Relaxed structures: RuCo2NiRh2Al6

In RuCo2NiRh2Al6, every Ni atom was replaced by Cu, Ir or Pt. Each began in the structure of RuCo2NiRh2Al6, and the atoms and the lattice relaxed within its symmetry.

RuCo2NiRh2Al6 (Pmm2), relaxed in r2SCAN+rVV10:
{"group": "Pmm2", "cell": {"a": 2.933, "b": 5.818, "c": 8.658}, "sites": [["Al", "2h", 0.5, 0.2492, 0.8285], ["Al", "2h", 0.5, 0.2531, 0.1686], ["Al", "2h", 0.5, 0.2612, 0.5034], ["Co", "1b", 0, 0.5, 0.3344], ["Co", "1b", 0, 0.5, 0.6666], ["Ni", "1a", 0, 0, 0.0014], ["Rh", "1a", 0, 0, 0.3299], ["Rh", "1b", 0, 0.5, 0.9992], ["Ru", "1a", 0, 0, 0.6673]]}

RuCo2NiRh2Al6 (Pmm2), relaxed in HSE06:
{"group": "Pmm2", "cell": {"a": 2.927, "b": 5.818, "c": 8.657}, "sites": [["Al", "2h", 0.5, 0.2497, 0.8277], ["Al", "2h", 0.5, 0.2541, 0.1689], ["Al", "2h", 0.5, 0.2588, 0.504], ["Co", "1b", 0, 0.5, 0.3351], ["Co", "1b", 0, 0.5, 0.6658], ["Ni", "1a", 0, 0, 0.0016], ["Rh", "1a", 0, 0, 0.3287], ["Rh", "1b", 0, 0.5, 0.9994], ["Ru", "1a", 0, 0, 0.6681]]}

RuCo2NiRh2Al6 (Pmm2), relaxed in HSEsol:
{"group": "Pmm2", "cell": {"a": 2.909, "b": 5.779, "c": 8.599}, "sites": [["Al", "2h", 0.5, 0.2495, 0.8279], ["Al", "2h", 0.5, 0.2539, 0.1689], ["Al", "2h", 0.5, 0.2597, 0.5039], ["Co", "1b", 0, 0.5, 0.3349], ["Co", "1b", 0, 0.5, 0.666], ["Ni", "1a", 0, 0, 0.0017], ["Rh", "1a", 0, 0, 0.329], ["Rh", "1b", 0, 0.5, 0.9994], ["Ru", "1a", 0, 0, 0.6679]]}

RuCo2CuRh2Al6 (Pmm2), relaxed in PBEsol:
{"group": "Pmm2", "cell": {"a": 2.967, "b": 5.855, "c": 8.647}, "sites": [["Al", "2h", 0.5, 0.2564, 0.8244], ["Al", "2h", 0.5, 0.2596, 0.1733], ["Al", "2h", 0.5, 0.2605, 0.503], ["Co", "1b", 0, 0.5, 0.3364], ["Co", "1b", 0, 0.5, 0.6645], ["Cu", "1a", 0, 0, 0.0005], ["Rh", "1a", 0, 0, 0.3292], ["Rh", "1b", 0, 0.5, 0.9995], ["Ru", "1a", 0, 0, 0.6685]]}

RuCo2CuRh2Al6 (Pmm2), relaxed in r2SCAN+rVV10:
{"group": "Pmm2", "cell": {"a": 2.961, "b": 5.852, "c": 8.648}, "sites": [["Al", "2h", 0.5, 0.2557, 0.8248], ["Al", "2h", 0.5, 0.2591, 0.1728], ["Al", "2h", 0.5, 0.2599, 0.5031], ["Co", "1b", 0, 0.5, 0.3365], ["Co", "1b", 0, 0.5, 0.6644], ["Cu", "1a", 0, 0, 0.0004], ["Rh", "1a", 0, 0, 0.329], ["Rh", "1b", 0, 0.5, 0.9996], ["Ru", "1a", 0, 0, 0.6686]]}

RuCo2CuRh2Al6 (Pmm2), relaxed in HSE06:
{"group": "Pmm2", "cell": {"a": 2.946, "b": 5.872, "c": 8.665}, "sites": [["Al", "2h", 0.5, 0.2561, 0.8243], ["Al", "2h", 0.5, 0.2569, 0.5038], ["Al", "2h", 0.5, 0.2601, 0.1728], ["Co", "1b", 0, 0.5, 0.3371], ["Co", "1b", 0, 0.5, 0.6637], ["Cu", "1a", 0, 0, 0.0005], ["Rh", "1a", 0, 0, 0.3283], ["Rh", "1b", 0, 0.5, 0.9998], ["Ru", "1a", 0, 0, 0.6689]]}

RuCo2CuRh2Al6 (Pmm2), relaxed in HSEsol:
{"group": "Pmm2", "cell": {"a": 2.928, "b": 5.833, "c": 8.604}, "sites": [["Al", "2h", 0.5, 0.256, 0.8243], ["Al", "2h", 0.5, 0.2577, 0.5037], ["Al", "2h", 0.5, 0.2599, 0.1728], ["Co", "1b", 0, 0.5, 0.337], ["Co", "1b", 0, 0.5, 0.6638], ["Cu", "1a", 0, 0, 0.0005], ["Rh", "1a", 0, 0, 0.3284], ["Rh", "1b", 0, 0.5, 0.9998], ["Ru", "1a", 0, 0, 0.6688]]}

RuCo2IrRh2Al6 (Pmm2), relaxed in PBEsol:
{"group": "Pmm2", "cell": {"a": 2.937, "b": 5.838, "c": 8.803}, "sites": [["Al", "2h", 0.5, 0.251, 0.8244], ["Al", "2h", 0.5, 0.2557, 0.1725], ["Al", "2h", 0.5, 0.2605, 0.5034], ["Co", "1b", 0, 0.5, 0.3361], ["Co", "1b", 0, 0.5, 0.665], ["Ir", "1a", 0, 0, 0.0019], ["Rh", "1a", 0, 0, 0.3347], ["Rh", "1b", 0, 0.5, 0.9991], ["Ru", "1a", 0, 0, 0.6626]]}

RuCo2IrRh2Al6 (Pmm2), relaxed in r2SCAN+rVV10:
{"group": "Pmm2", "cell": {"a": 2.936, "b": 5.835, "c": 8.796}, "sites": [["Al", "2h", 0.5, 0.2508, 0.8245], ["Al", "2h", 0.5, 0.2555, 0.1723], ["Al", "2h", 0.5, 0.2599, 0.5035], ["Co", "1b", 0, 0.5, 0.3363], ["Co", "1b", 0, 0.5, 0.6648], ["Ir", "1a", 0, 0, 0.0018], ["Rh", "1a", 0, 0, 0.3344], ["Rh", "1b", 0, 0.5, 0.9992], ["Ru", "1a", 0, 0, 0.6629]]}

RuCo2IrRh2Al6 (Pmm2), relaxed in HSE06:
{"group": "Pmm2", "cell": {"a": 2.933, "b": 5.827, "c": 8.783}, "sites": [["Al", "2h", 0.5, 0.2503, 0.8242], ["Al", "2h", 0.5, 0.2551, 0.1719], ["Al", "2h", 0.5, 0.2578, 0.5044], ["Co", "1b", 0, 0.5, 0.3367], ["Co", "1b", 0, 0.5, 0.6641], ["Ir", "1a", 0, 0, 0.0018], ["Rh", "1a", 0, 0, 0.3338], ["Rh", "1b", 0, 0.5, 0.9993], ["Ru", "1a", 0, 0, 0.6634]]}

RuCo2IrRh2Al6 (Pmm2), relaxed in HSEsol:
{"group": "Pmm2", "cell": {"a": 2.915, "b": 5.792, "c": 8.73}, "sites": [["Al", "2h", 0.5, 0.2507, 0.824], ["Al", "2h", 0.5, 0.2555, 0.1722], ["Al", "2h", 0.5, 0.2583, 0.5042], ["Co", "1b", 0, 0.5, 0.3367], ["Co", "1b", 0, 0.5, 0.664], ["Ir", "1a", 0, 0, 0.0018], ["Rh", "1a", 0, 0, 0.334], ["Rh", "1b", 0, 0.5, 0.9994], ["Ru", "1a", 0, 0, 0.6633]]}

RuCo2PtRh2Al6 (Pmm2), relaxed in PBEsol:
{"group": "Pmm2", "cell": {"a": 2.981, "b": 5.829, "c": 8.762}, "sites": [["Al", "2h", 0.5, 0.2583, 0.82], ["Al", "2h", 0.5, 0.2603, 0.503], ["Al", "2h", 0.5, 0.2622, 0.1773], ["Co", "1b", 0, 0.5, 0.338], ["Co", "1b", 0, 0.5, 0.6629], ["Pt", "1a", 0, 0, 0.0016], ["Rh", "1a", 0, 0, 0.3326], ["Rh", "1b", 0, 0.5, 0.9992], ["Ru", "1a", 0, 0, 0.665]]}

RuCo2PtRh2Al6 (Pmm2), relaxed in r2SCAN+rVV10:
{"group": "Pmm2", "cell": {"a": 2.976, "b": 5.83, "c": 8.761}, "sites": [["Al", "2h", 0.5, 0.2581, 0.8202], ["Al", "2h", 0.5, 0.26, 0.5031], ["Al", "2h", 0.5, 0.262, 0.1771], ["Co", "1b", 0, 0.5, 0.3381], ["Co", "1b", 0, 0.5, 0.6629], ["Pt", "1a", 0, 0, 0.0016], ["Rh", "1a", 0, 0, 0.3325], ["Rh", "1b", 0, 0.5, 0.9993], ["Ru", "1a", 0, 0, 0.6651]]}

RuCo2PtRh2Al6 (Pmm2), relaxed in HSE06:
{"group": "Pmm2", "cell": {"a": 2.958, "b": 5.843, "c": 8.77}, "sites": [["Al", "2h", 0.5, 0.257, 0.5038], ["Al", "2h", 0.5, 0.2572, 0.8202], ["Al", "2h", 0.5, 0.2617, 0.1764], ["Co", "1b", 0, 0.5, 0.3382], ["Co", "1b", 0, 0.5, 0.6624], ["Pt", "1a", 0, 0, 0.0016], ["Rh", "1a", 0, 0, 0.3315], ["Rh", "1b", 0, 0.5, 0.9996], ["Ru", "1a", 0, 0, 0.6657]]}

RuCo2PtRh2Al6 (Pmm2), relaxed in HSEsol:
{"group": "Pmm2", "cell": {"a": 2.942, "b": 5.804, "c": 8.714}, "sites": [["Al", "2h", 0.5, 0.2576, 0.8199], ["Al", "2h", 0.5, 0.2579, 0.5037], ["Al", "2h", 0.5, 0.2619, 0.1768], ["Co", "1b", 0, 0.5, 0.3381], ["Co", "1b", 0, 0.5, 0.6626], ["Pt", "1a", 0, 0, 0.0016], ["Rh", "1a", 0, 0, 0.3318], ["Rh", "1b", 0, 0.5, 0.9995], ["Ru", "1a", 0, 0, 0.6655]]}
